Relaxed structures: Ba2TiSnO6

Biaxial strain was applied to Ba2TiSnO6 in the (001) plane. Positive strain is tensile. The atoms and the rest of the lattice relaxed, so that the only stress is the imposed one.

Ba2TiSnO6 (P4mm), -2% biaxial strain in the (001) plane, relaxed in PBE (VASP):
{"group": "P4mm", "cell": {"a": 5.667, "c": 4.302}, "sites": [["Ba", "2c", 0, 0.5, 0.4152], ["O", "1a", 0, 0, 0.4623], ["O", "1b", 0.5, 0.5, 0.4307], ["O", "4d", 0.2429, 0.2429, 0.937], ["Sn", "1b", 0.5, 0.5, 0.926], ["Ti", "1a", 0, 0, 0.8827]]}

Ba2TiSnO6 (P4mm), -1% biaxial strain in the (001) plane, relaxed in PBE (VASP):
{"group": "P4mm", "cell": {"a": 5.724, "c": 4.256}, "sites": [["Ba", "2c", 0, 0.5, 0.4169], ["O", "1a", 0, 0, 0.4602], ["O", "1b", 0.5, 0.5, 0.4302], ["O", "4d", 0.243, 0.243, 0.9359], ["Sn", "1b", 0.5, 0.5, 0.9272], ["Ti", "1a", 0, 0, 0.8852]]}

Ba2TiSnO6 (P4mm), +1% biaxial strain in the (001) plane, relaxed in PBE (VASP):
{"group": "P4mm", "cell": {"a": 5.84, "c": 4.178}, "sites": [["Ba", "2c", 0, 0.5, 0.4189], ["O", "1a", 0, 0, 0.4567], ["O", "1b", 0.5, 0.5, 0.4297], ["O", "4d", 0.2431, 0.2431, 0.9345], ["Sn", "1b", 0.5, 0.5, 0.9281], ["Ti", "1a", 0, 0, 0.8894]]}

Ba2TiSnO6 (P4mm), +2% biaxial strain in the (001) plane, relaxed in PBE (VASP):
{"group": "P4mm", "cell": {"a": 5.898, "c": 4.145}, "sites": [["Ba", "2c", 0, 0.5, 0.4196], ["O", "1a", 0, 0, 0.4552], ["O", "1b", 0.5, 0.5, 0.4295], ["O", "4d", 0.2431, 0.2431, 0.9341], ["Sn", "1b", 0.5, 0.5, 0.9284], ["Ti", "1a", 0, 0, 0.8913]]}

Ba2TiSnO6 (P4mm), +2% biaxial strain in the (001) plane, other dimensions held, relaxed in PBE (VASP):
{"group": "P4mm", "cell": {"a": 5.898, "c": 4.215}, "sites": [["Ba", "2c", 0, 0.5, 0.4171], ["O", "1a", 0, 0, 0.461], ["O", "1b", 0.5, 0.5, 0.4296], ["O", "4d", 0.243, 0.243, 0.935], ["Sn", "1b", 0.5, 0.5, 0.9277], ["Ti", "1a", 0, 0, 0.8873]]}
